Computed properties of NbCu2Co (P4/mmm)

NbCu2Co was modelled from NbIr2Co (P4/mmm) by replacing Ir by Cu.

Structure relaxed by PBEsol in our DFT code. Relaxed separately: the hybrid HSE06 (our DFT code), the machine-learned potential PET-OMat-S and r2SCAN (our DFT code).

Computing times, on virtual CPUs of a shared AMD EPYC server
Method | k-points | One run
PBEsol (our DFT code) | 10×10×10 | 20 s on 1 CPU
r2SCAN (our DFT code) | 10×10×10 | 23 s on 1 CPU
SCAN+rVV10 (VASP) | 10×10×10 | not given
HSE06 (our DFT code) | 8×8×8 | 46 s on 2 CPUs
PET-OMat-S | n/a | under 1 s on 1 CPU
One run is the wall time to compute the 4-atom cell from scratch, at fixed geometry with those k-points, plus any analysis of its bands, orbitals and charges, which differs between methods.

The cell's proportions changed by 24% as it relaxed. A machine-learned potential finds that this structure, once disturbed, distorts and gains at least 63 meV per atom. The properties listed below are for a state with no moment on Co. The Fermi velocity is from interpolated bands, which at times puts it 10 to 20% too low. HSE06 tends to make a metal's bands too wide and its moments too large, so a GGA is often nearer to measurement. The density of states is a broadened average over interpolated bands, and can be 20% or more from the value at the Fermi level itself.

{"space_group": "P4/mmm (No. 123)", "abc_angstrom": [3.456, 3.456, 4.235], "angles": [90, 90, 90], "sites": [["Co", "1c", 0.5, 0.5, 0], ["Nb", "1a", 0, 0, 0], ["Cu", "2e", 0, 0.5, 0.5]]}

At 0 K, PBEsol finds it unstable against strain, though local-orbital LDA in the program SIESTA finds no imaginary vibration at the zone centre. In PBEsol it is unstable against its elements.

Property | PBEsol | HSE06 | PET-OMat-S | r2SCAN
Formation energy (eV/atom) | 0.139 | 0.381 | 0.162 | 0.219
Volume per atom (Å³) | 12.65 | 12.91 | 13.20 | 12.83
Density of states at E_F (states/eV per atom) | 1.11 | 0.69 | n/a | 1.04
Highest phonon at Γ (cm⁻¹) | 247 | 246 | 231 | 247
Mean Fermi velocity (10⁵ m/s) | 3.0 | 5.0 | n/a | 3.2

It has no band gap in PBEsol, and the states at the Fermi level are mainly Nb d and Co d. It has none in HSE06 either.